Relaxed structures: SnSiC2

One point defect at a time was put into SnSiC2: C vacancy (site 4 of 6); Sn vacancy (site 1 of 3). The perfect cell has 36 atoms. Its lattice was held, and the atoms relaxed.

A neutral C vacancy (site 4 of 6) in SnSiC2 (P3m1), 36-atom cell, spin-polarized, relaxed in PBEsol (GPAW):
{"group": "P31m", "cell": {"a": 5.755, "c": 16.414}, "sites": [["C", "1a", 0, 0, 0.5504], ["C", "2b", "1/3", "2/3", 0.2176], ["C", "2b", "1/3", "2/3", 0.5503], ["C", "3c", 0, 0.3335, 0.701], ["C", "3c", 0, 0.3351, 0.0344], ["C", "3c", 0, 0.6666, 0.8499], ["C", "3c", 0, 0.6677, 0.401], ["Si", "1a", 0, 0, 0.665], ["Si", "2b", "1/3", "2/3", 0.665], ["Si", "3c", 0, 0.3336, 0.8157], ["Si", "3c", 0, 0.6674, 0.5142], ["Sn", "1a", 0, 0, 0.344], ["Sn", "2b", "1/3", "2/3", 0.3507], ["Sn", "3c", 0, 0.3083, 0.1651], ["Sn", "3c", 0, 0.6677, 0.9834]]}

A neutral Sn vacancy (site 1 of 3) in SnSiC2 (P3m1), 36-atom cell, spin-polarized, relaxed in PBEsol (GPAW):
{"group": "P31m", "cell": {"a": 5.755, "c": 16.414}, "sites": [["C", "1a", 0, 0, 0.2089], ["C", "1a", 0, 0, 0.5513], ["C", "2b", "1/3", "2/3", 0.2181], ["C", "2b", "1/3", "2/3", 0.5492], ["C", "3c", 0, 0.334, 0.7012], ["C", "3c", 0, 0.3348, 0.0358], ["C", "3c", 0, 0.6672, 0.8507], ["C", "3c", 0, 0.6769, 0.3997], ["Si", "1a", 0, 0, 0.6659], ["Si", "2b", "1/3", "2/3", 0.6645], ["Si", "3c", 0, 0.3337, 0.8163], ["Si", "3c", 0, 0.6719, 0.5128], ["Sn", "2b", "1/3", "2/3", 0.348], ["Sn", "3c", 0, 0.3359, 0.1673], ["Sn", "3c", 0, 0.6678, 0.9845]]}
